Relaxed structures: KAgAlF5

Shear strain was applied to KAgAlF5 between [001] and [100]. The strain is the decrease of the right angle between them, in hundredths of a radian. Indices refer to the conventional cell of the ordered crystal (Pmmm). On the tetragonal axes of the simpler crystal in which Ag and K aren't told apart, [001] is of the type <100> and [100] is of the type <001>. Only the atoms relaxed in the strained cells.

KAgAlF5 (Pmmm), unstable to distortion according to a learned potential, relaxed in PBEsol (Quantum ESPRESSO):
{"group": "Pmmm", "cell": {"a": 3.651, "b": 5.521, "c": 5.964}, "sites": [["Ag", "1f", 0.5, 0.5, 0], ["Al", "1a", 0, 0, 0], ["F", "1b", 0.5, 0, 0], ["F", "4u", 0, 0.2304, 0.2133], ["K", "1d", 0.5, 0, 0.5]]}

KAgAlF5 (Pmmm), +1.12% shear strain between [001] and [100], relaxed in PBEsol (Quantum ESPRESSO):
{"group": "P2/m", "cell": {"a": 3.651, "b": 5.521, "c": 5.964, "beta": 90.64}, "sites": [["Ag", "1e", 0.5, 0.5, 0], ["Al", "1a", 0, 0, 0], ["F", "1d", 0.5, 0, 0], ["F", "4o", 0.0033, 0.2304, 0.2133], ["K", "1g", 0.5, 0, 0.5]]}

KAgAlF5 (Pmmm), +2.25% shear strain between [001] and [100], relaxed in PBEsol (Quantum ESPRESSO):
{"group": "P2/m", "cell": {"a": 3.651, "b": 5.521, "c": 5.964, "beta": 91.29}, "sites": [["Ag", "1e", 0.5, 0.5, 0], ["Al", "1a", 0, 0, 0], ["F", "1d", 0.5, 0, 0], ["F", "4o", 0.0066, 0.2305, 0.2133], ["K", "1g", 0.5, 0, 0.5]]}

KAgAlF5 (Pmmm), +3.38% shear strain between [001] and [100], relaxed in PBEsol (Quantum ESPRESSO):
{"group": "P2/m", "cell": {"a": 3.651, "b": 5.521, "c": 5.965, "beta": 91.94}, "sites": [["Ag", "1e", 0.5, 0.5, 0], ["Al", "1a", 0, 0, 0], ["F", "1d", 0.5, 0, 0], ["F", "4o", 0.0098, 0.2305, 0.2133], ["K", "1g", 0.5, 0, 0.5]]}
